Relaxed structures: Y4InGaN2

In Y4InGaN2, every Y atom was replaced by Al or Lu. Each began in the structure of Y4InGaN2, and the atoms and the lattice relaxed within its symmetry.

Y4InGaN2 (P-6m2), relaxed in r2SCAN (our DFT code):
{"group": "P-6m2", "cell": {"a": 3.532, "c": 15.182}, "sites": [["Ga", "1b", 0, 0, 0.5], ["In", "1e", "2/3", "1/3", 0], ["N", "2h", "1/3", "2/3", 0.2571], ["Y", "2g", 0, 0, 0.1715], ["Y", "2i", "2/3", "1/3", 0.3482]]}

Y4InGaN2 (P-6m2), relaxed in r2SCAN+SOC (our DFT code):
{"group": "P-6m2", "cell": {"a": 3.532, "c": 15.174}, "sites": [["Ga", "1b", 0, 0, 0.5], ["In", "1e", "2/3", "1/3", 0], ["N", "2h", "1/3", "2/3", 0.257], ["Y", "2g", 0, 0, 0.1714], ["Y", "2i", "2/3", "1/3", 0.3482]]}

Y4InGaN2 (P-6m2), relaxed in MS0 (VASP):
{"group": "P-6m2", "cell": {"a": 3.53, "c": 15.15}, "sites": [["Ga", "1b", 0, 0, 0.5], ["In", "1e", "2/3", "1/3", 0], ["N", "2h", "1/3", "2/3", 0.2569], ["Y", "2g", 0, 0, 0.1709], ["Y", "2i", "2/3", "1/3", 0.3482]]}

Y4InGaN2 (P-6m2), relaxed in HSE06 (our DFT code):
{"group": "P-6m2", "cell": {"a": 3.517, "c": 15.274}, "sites": [["Ga", "1b", 0, 0, 0.5], ["In", "1e", "2/3", "1/3", 0], ["N", "2h", "1/3", "2/3", 0.2564], ["Y", "2g", 0, 0, 0.1711], ["Y", "2i", "2/3", "1/3", 0.346]]}

Al4InGaN2 (P-6m2), unstable to distortion according to a learned potential, relaxed in PBEsol (our DFT code):
{"group": "P-6m2", "cell": {"a": 2.942, "c": 14.392}, "sites": [["Al", "2g", 0, 0, 0.1908], ["Al", "2i", "2/3", "1/3", 0.3565], ["Ga", "1b", 0, 0, 0.5], ["In", "1e", "2/3", "1/3", 0], ["N", "2h", "1/3", "2/3", 0.2821]]}

Al4InGaN2 (P-6m2), unstable to distortion according to a learned potential, relaxed in r2SCAN+SOC (our DFT code):
{"group": "P-6m2", "cell": {"a": 2.936, "c": 14.427}, "sites": [["Al", "2g", 0, 0, 0.1928], ["Al", "2i", "2/3", "1/3", 0.3575], ["Ga", "1b", 0, 0, 0.5], ["In", "1e", "2/3", "1/3", 0], ["N", "2h", "1/3", "2/3", 0.2832]]}

Al4InGaN2 (P-6m2), unstable to distortion according to a learned potential, relaxed in MS0 (VASP):
{"group": "P-6m2", "cell": {"a": 2.93, "c": 14.378}, "sites": [["Al", "2g", 0, 0, 0.1903], ["Al", "2i", "2/3", "1/3", 0.356], ["Ga", "1b", 0, 0, 0.5], ["In", "1e", "2/3", "1/3", 0], ["N", "2h", "1/3", "2/3", 0.282]]}

Al4InGaN2 (P-6m2), unstable to distortion according to a learned potential, relaxed in HSE06 (our DFT code):
{"group": "P-6m2", "cell": {"a": 2.935, "c": 14.601}, "sites": [["Al", "2g", 0, 0, 0.1927], ["Al", "2i", "2/3", "1/3", 0.3556], ["Ga", "1b", 0, 0, 0.5], ["In", "1e", "2/3", "1/3", 0], ["N", "2h", "1/3", "2/3", 0.2845]]}

Lu4InGaN2 (P-6m2), relaxed in PBEsol (our DFT code):
{"group": "P-6m2", "cell": {"a": 3.371, "c": 14.785}, "sites": [["Ga", "1b", 0, 0, 0.5], ["In", "1e", "2/3", "1/3", 0], ["Lu", "2g", 0, 0, 0.1718], ["Lu", "2i", "2/3", "1/3", 0.3462], ["N", "2h", "1/3", "2/3", 0.2569]]}

Lu4InGaN2 (P-6m2), relaxed in r2SCAN+SOC (our DFT code):
{"group": "P-6m2", "cell": {"a": 3.409, "c": 14.743}, "sites": [["Ga", "1b", 0, 0, 0.5], ["In", "1e", "2/3", "1/3", 0], ["Lu", "2g", 0, 0, 0.1717], ["Lu", "2i", "2/3", "1/3", 0.3478], ["N", "2h", "1/3", "2/3", 0.2572]]}

Lu4InGaN2 (P-6m2), relaxed in MS0 (VASP):
{"group": "P-6m2", "cell": {"a": 3.396, "c": 14.758}, "sites": [["Ga", "1b", 0, 0, 0.5], ["In", "1e", "2/3", "1/3", 0], ["Lu", "2g", 0, 0, 0.1714], ["Lu", "2i", "2/3", "1/3", 0.3482], ["N", "2h", "1/3", "2/3", 0.2573]]}

Lu4InGaN2 (P-6m2), relaxed in HSE06 (our DFT code):
{"group": "P-6m2", "cell": {"a": 3.424, "c": 14.913}, "sites": [["Ga", "1b", 0, 0, 0.5], ["In", "1e", "2/3", "1/3", 0], ["Lu", "2g", 0, 0, 0.1712], ["Lu", "2i", "2/3", "1/3", 0.3462], ["N", "2h", "1/3", "2/3", 0.2565]]}

Lu4InGaN2 (P-6m2), held on the lattice of Y4InGaN2, relaxed in r2SCAN (our DFT code):
{"group": "P-6m2", "cell": {"a": 3.532, "c": 15.18}, "sites": [["Ga", "1b", 0, 0, 0.5], ["In", "1e", "2/3", "1/3", 0], ["Lu", "2g", 0, 0, 0.1746], ["Lu", "2i", "2/3", "1/3", 0.3469], ["N", "2h", "1/3", "2/3", 0.2576]]}

Lu4InGaN2 (P-6m2), held on the lattice of Y4InGaN2, relaxed in PBEsol (our DFT code):
{"group": "P-6m2", "cell": {"a": 3.48, "c": 15.206}, "sites": [["Ga", "1b", 0, 0, 0.5], ["In", "1e", "2/3", "1/3", 0], ["Lu", "2g", 0, 0, 0.1745], ["Lu", "2i", "2/3", "1/3", 0.3448], ["N", "2h", "1/3", "2/3", 0.2572]]}

Lu4InGaN2 (P-6m2), held on the lattice of Y4InGaN2, relaxed in r2SCAN+SOC (our DFT code):
{"group": "P-6m2", "cell": {"a": 3.532, "c": 15.174}, "sites": [["Ga", "1b", 0, 0, 0.5], ["In", "1e", "2/3", "1/3", 0], ["Lu", "2g", 0, 0, 0.1747], ["Lu", "2i", "2/3", "1/3", 0.3468], ["N", "2h", "1/3", "2/3", 0.2576]]}

Lu4InGaN2 (P-6m2), held on the lattice of Y4InGaN2, relaxed in MS0 (VASP):
{"group": "P-6m2", "cell": {"a": 3.531, "c": 15.159}, "sites": [["Ga", "1b", 0, 0, 0.5], ["In", "1e", "2/3", "1/3", 0], ["Lu", "2g", 0, 0, 0.1729], ["Lu", "2i", "2/3", "1/3", 0.3456], ["N", "2h", "1/3", "2/3", 0.2567]]}

Lu4InGaN2 (P-6m2), held on the lattice of Y4InGaN2, relaxed in HSE06 (our DFT code):
{"group": "P-6m2", "cell": {"a": 3.517, "c": 15.274}, "sites": [["Ga", "1b", 0, 0, 0.5], ["In", "1e", "2/3", "1/3", 0], ["Lu", "2g", 0, 0, 0.1733], ["Lu", "2i", "2/3", "1/3", 0.3452], ["N", "2h", "1/3", "2/3", 0.2568]]}
